Relaxed structures: Al4O5

Hydrostatic pressure was applied to Al4O5. The atoms and the lattice relaxed at each pressure.

Al4O5 (Cmcm), at 2.5 GPa, relaxed in PBEsol:
{"group": "Cmcm", "cell": {"a": 2.99, "b": 10.124, "c": 12.011}, "sites": [["Al", "4a", 0, 0, 0], ["Al", "4c", 0, 0.4226, 0.25], ["Al", "8f", 0, 0.345, 0.645], ["O", "4c", 0, 0.1881, 0.75], ["O", "8f", 0, 0.1678, 0.0688], ["O", "8f", 0, 0.4627, 0.099]]}

Al4O5 (Cmcm), at 5 GPa, relaxed in PBEsol:
{"group": "Cmcm", "cell": {"a": 2.977, "b": 10.019, "c": 11.976}, "sites": [["Al", "4a", 0, 0, 0], ["Al", "4c", 0, 0.4241, 0.25], ["Al", "8f", 0, 0.3437, 0.6449], ["O", "4c", 0, 0.188, 0.75], ["O", "8f", 0, 0.1694, 0.0684], ["O", "8f", 0, 0.4622, 0.0988]]}

Al4O5 (Cmcm), at 7.5 GPa, relaxed in PBEsol:
{"group": "Cmcm", "cell": {"a": 2.965, "b": 9.931, "c": 11.942}, "sites": [["Al", "4a", 0, 0, 0], ["Al", "4c", 0, 0.4253, 0.25], ["Al", "8f", 0, 0.3426, 0.6447], ["O", "4c", 0, 0.1879, 0.75], ["O", "8f", 0, 0.1706, 0.068], ["O", "8f", 0, 0.4619, 0.0987]]}

Al4O5 (Cmcm), at 10 GPa, relaxed in PBEsol:
{"group": "Cmcm", "cell": {"a": 2.953, "b": 9.852, "c": 11.909}, "sites": [["Al", "4a", 0, 0, 0], ["Al", "4c", 0, 0.4264, 0.25], ["Al", "8f", 0, 0.3416, 0.6446], ["O", "4c", 0, 0.1878, 0.75], ["O", "8f", 0, 0.1717, 0.0677], ["O", "8f", 0, 0.4615, 0.0986]]}
